Zr3LiNi2Al3 (P-62c)

This crystal was built from ZrNiAl (P-62m) by replacing 33.3% of the Ni by Li in an ordered pattern.

How was it computed?
VASP relaxed the cell in PBE, with PBE PAW potentials (Li_sv, Al, Ni, Zr_sv), a 520 eV cutoff, Gaussian smearing of 0.1 eV. That geometry also served for r2SCAN (VASP). A copy was also relaxed with the machine-learned potential SevenNet-0.

Computing times, on virtual CPUs of a shared server
Method | k-points | One run
PBE (VASP) | 6×6×5 | 2.9 min on 4 CPUs
r2SCAN (VASP) | 6×6×5 | 5.8 min on 6 CPUs
SevenNet-0 | n/a | under 1 s on 1 CPU
One run is the wall time to compute the 18-atom cell from scratch, at fixed geometry with those k-points, plus any analysis of its bands, orbitals and charges, which differs between methods.

The density of states is a broadened average over interpolated bands, and can be 20% or more from the value at the Fermi level itself. The properties listed below are for a state with no moment on Ni.

Where are the atoms?
{"space_group": "P-62c (No. 190)", "abc_angstrom": [6.998, 6.998, 6.981], "angles": [90, 90, 120], "sites": [["Al", "6h", 0.0046, 0.2513, 0.25], ["Ni", "2a", 0, 0, 0], ["Li", "2d", 0.6667, 0.3333, 0.25], ["Ni", "2c", 0.3333, 0.6667, 0.25], ["Zr", "6g", 0, 0.5983, 0]]}

What does the calculation predict?
Property | PBE | SevenNet-0 | r2SCAN
Formation energy (eV/atom) | −0.451 | −0.506 | n/a
Volume per atom (Å³) | 16.45 | 16.43 | n/a
Bulk modulus (GPa) | n/a | 121 | n/a
Density of states within 0.4 eV of E_F (states/eV per atom) | 0.60 | n/a | 0.52

It has no band gap in PBE, and the states at the Fermi level are mainly Zr d and Ni d.

What is known of its stability?
At 0 K, SevenNet-0 finds no imaginary vibration in a supercell of 72 atoms.